Relaxed structures: LiBaPrTeO6

In LiBaPrTeO6, every Pr atom was replaced by Sc, La, Lu or Bi. Each began in the structure of LiBaPrTeO6, and the atoms and the lattice relaxed within its symmetry.

LiBaPrTeO6 (F-43m), spin-polarized, unstable to distortion according to a learned potential, relaxed in PBE (VASP):
{"group": "F-43m", "cell": {"a": 8.034}, "sites": [["Ba", "4c", 0.25, 0.25, 0.25], ["Li", "4a", 0, 0, 0], ["O", "24f", 0, 0, 0.2587], ["Pr", "4d", 0.25, 0.25, 0.75], ["Te", "4b", 0, 0, 0.5]]}

LiBaPrTeO6 (F-43m), spin-polarized, unstable to distortion according to a learned potential, relaxed in LDA+U (our DFT code):
{"group": "F-43m", "cell": {"a": 7.842}, "sites": [["Ba", "4c", 0.25, 0.25, 0.25], ["Li", "4a", 0, 0, 0], ["O", "24f", 0, 0, 0.2566], ["Pr", "4d", 0.25, 0.25, 0.75], ["Te", "4b", 0, 0, 0.5]]}

LiBaPrTeO6 (F-43m), spin-polarized, unstable to distortion according to a learned potential, relaxed in r2SCAN (our DFT code):
{"group": "F-43m", "cell": {"a": 7.961}, "sites": [["Ba", "4c", 0.25, 0.25, 0.25], ["Li", "4a", 0, 0, 0], ["O", "24f", 0, 0, 0.2594], ["Pr", "4d", 0.25, 0.25, 0.75], ["Te", "4b", 0, 0, 0.5]]}

LiBaScTeO6 (F-43m), unstable to distortion according to a learned potential, relaxed in LDA+U (our DFT code):
{"group": "F-43m", "cell": {"a": 7.72}, "sites": [["Ba", "4c", 0.25, 0.25, 0.25], ["Li", "4a", 0, 0, 0], ["O", "24f", 0, 0, 0.2541], ["Sc", "4d", 0.25, 0.25, 0.75], ["Te", "4b", 0, 0, 0.5]]}

LiBaScTeO6 (F-43m), unstable to distortion according to a learned potential, relaxed in r2SCAN (our DFT code):
{"group": "F-43m", "cell": {"a": 7.839}, "sites": [["Ba", "4c", 0.25, 0.25, 0.25], ["Li", "4a", 0, 0, 0], ["O", "24f", 0, 0, 0.257], ["Sc", "4d", 0.25, 0.25, 0.75], ["Te", "4b", 0, 0, 0.5]]}

LiBaLaTeO6 (F-43m), unstable to distortion according to a learned potential, relaxed in PBE (VASP):
{"group": "F-43m", "cell": {"a": 8.066}, "sites": [["Ba", "4c", 0.25, 0.25, 0.25], ["La", "4d", 0.25, 0.25, 0.75], ["Li", "4a", 0, 0, 0], ["O", "24f", 0, 0, 0.2593], ["Te", "4b", 0, 0, 0.5]]}

LiBaLaTeO6 (F-43m), unstable to distortion according to a learned potential, relaxed in LDA+U (our DFT code):
{"group": "F-43m", "cell": {"a": 7.866}, "sites": [["Ba", "4c", 0.25, 0.25, 0.25], ["La", "4d", 0.25, 0.25, 0.75], ["Li", "4a", 0, 0, 0], ["O", "24f", 0, 0, 0.2571], ["Te", "4b", 0, 0, 0.5]]}

LiBaLuTeO6 (F-43m), unstable to distortion according to a learned potential, relaxed in LDA+U (our DFT code):
{"group": "F-43m", "cell": {"a": 7.747}, "sites": [["Ba", "4c", 0.25, 0.25, 0.25], ["Li", "4a", 0, 0, 0], ["Lu", "4d", 0.25, 0.25, 0.75], ["O", "24f", 0, 0, 0.2547], ["Te", "4b", 0, 0, 0.5]]}

LiBaLuTeO6 (F-43m), unstable to distortion according to a learned potential, relaxed in r2SCAN (our DFT code):
{"group": "F-43m", "cell": {"a": 7.867}, "sites": [["Ba", "4c", 0.25, 0.25, 0.25], ["Li", "4a", 0, 0, 0], ["Lu", "4d", 0.25, 0.25, 0.75], ["O", "24f", 0, 0, 0.2576], ["Te", "4b", 0, 0, 0.5]]}

LiBaBiTeO6 (F-43m), unstable to distortion according to a learned potential, relaxed in LDA+U (our DFT code):
{"group": "F-43m", "cell": {"a": 7.851}, "sites": [["Ba", "4c", 0.25, 0.25, 0.25], ["Bi", "4d", 0.25, 0.25, 0.75], ["Li", "4a", 0, 0, 0], ["O", "24f", 0, 0, 0.2566], ["Te", "4b", 0, 0, 0.5]]}

LiBaBiTeO6 (F-43m), unstable to distortion according to a learned potential, relaxed in r2SCAN (our DFT code):
{"group": "F-43m", "cell": {"a": 7.974}, "sites": [["Ba", "4c", 0.25, 0.25, 0.25], ["Bi", "4d", 0.25, 0.25, 0.75], ["Li", "4a", 0, 0, 0], ["O", "24f", 0, 0, 0.2596], ["Te", "4b", 0, 0, 0.5]]}

LiBaLuTeO6 (F-43m), held on the lattice of LiBaPrTeO6, relaxed in PBE (VASP):
{"group": "F-43m", "cell": {"a": 8.034}, "sites": [["Ba", "4c", 0.25, 0.25, 0.25], ["Li", "4a", 0, 0, 0], ["Lu", "4d", 0.25, 0.25, 0.75], ["O", "24f", 0, 0, 0.2585], ["Te", "4b", 0, 0, 0.5]]}

LiBaLuTeO6 (F-43m), held on the lattice of LiBaPrTeO6, relaxed in LDA+U (our DFT code):
{"group": "F-43m", "cell": {"a": 7.842}, "sites": [["Ba", "4c", 0.25, 0.25, 0.25], ["Li", "4a", 0, 0, 0], ["Lu", "4d", 0.25, 0.25, 0.75], ["O", "24f", 0, 0, 0.2565], ["Te", "4b", 0, 0, 0.5]]}

LiBaLuTeO6 (F-43m), held on the lattice of LiBaPrTeO6, relaxed in r2SCAN (our DFT code):
{"group": "F-43m", "cell": {"a": 7.961}, "sites": [["Ba", "4c", 0.25, 0.25, 0.25], ["Li", "4a", 0, 0, 0], ["Lu", "4d", 0.25, 0.25, 0.75], ["O", "24f", 0, 0, 0.2593], ["Te", "4b", 0, 0, 0.5]]}
